Crystal record: Cd12S10TeSe (P1)

Cd12S10TeSe was derived from Cd6S5Se (Cm; itself made from CdS by substitution) by replacing 50% of the Se by Te in an ordered pattern.

We optimised the atoms and lattice with plane-wave r2SCAN in VASP. We then ran the hybrid HSE06@PBE (GPAW) on the result.

Computing times, on virtual CPUs of a shared Intel Xeon server
Method | k-points | One run
r2SCAN (VASP) | 3×3×2 | not given
r2SCAN (GPAW) | 3×3×2 | 26 min on 8 CPUs
MS2 (VASP) | 3×3×2 | not given
HSE06@PBE (GPAW) | 2×2×1 | 2.5 min on 6 CPUs
One run is the wall time to compute the 24-atom cell from scratch, at fixed geometry with those k-points, plus any analysis of its bands, orbitals and charges, which differs between methods.

Spin-orbit coupling is left out of the properties listed below, though the crystal holds Te. The formation energy's elemental references include the S8 molecule.

The crystal is triclinic (P1). Its primitive cell in POSCAR format:
Cd12S10TeSe
1.0
-7.7798 -2.1118 0.009
-0.0007 -8.4449 0.0006
-2.6341 4.2216 9.6703
S Te Se Cd
10 1 1 12
Direct
0.3709 0.6657 0.5206
0.3722 0.1688 0.5202
0.0301 0.1644 0.8452
0.0284 0.6639 0.841
0.8016 0.8344 0.5718
0.8044 0.3381 0.576
0.6928 0.6633 0.1784
0.6877 0.1709 0.1802
0.4763 0.8346 0.9016
0.4783 0.3256 0.8967
0.135 0.8351 0.2365
0.1353 0.335 0.238
0.1133 0.6664 0.4084
0.1142 0.1858 0.409
0.8812 0.3313 0.1059
0.867 0.834 0.0988
0.7748 0.669 0.7207
0.7815 0.1618 0.719
0.5562 0.8314 0.4413
0.5629 0.3315 0.4441
0.4613 0.6522 0.0404
0.4455 0.1669 0.0516
0.2235 0.8346 0.7817
0.2215 0.3353 0.7808

At 0 K, the machine-learned potential PET-MAD-S 1.6 finds no imaginary vibration at the zone centre.

Method | Band gap (eV) | Formation energy (eV/atom) | Volume per atom (Å³) | Harmonic-mean electron mass (m_e)
r2SCAN | 1.22 | −0.761 | 26.46 | 0.142
HSE06@PBE | 1.57 | n/a | n/a | n/a

In r2SCAN the gap is direct in this ordered cell; the valence edge is mainly Te p, Se p and S p; the conduction edge is mainly Cd s and S s. LDA in the program VASP disagrees on the band gap, giving 0.53 eV. PBEsol in the program Quantum ESPRESSO disagrees on the band gap, giving 0.67 eV.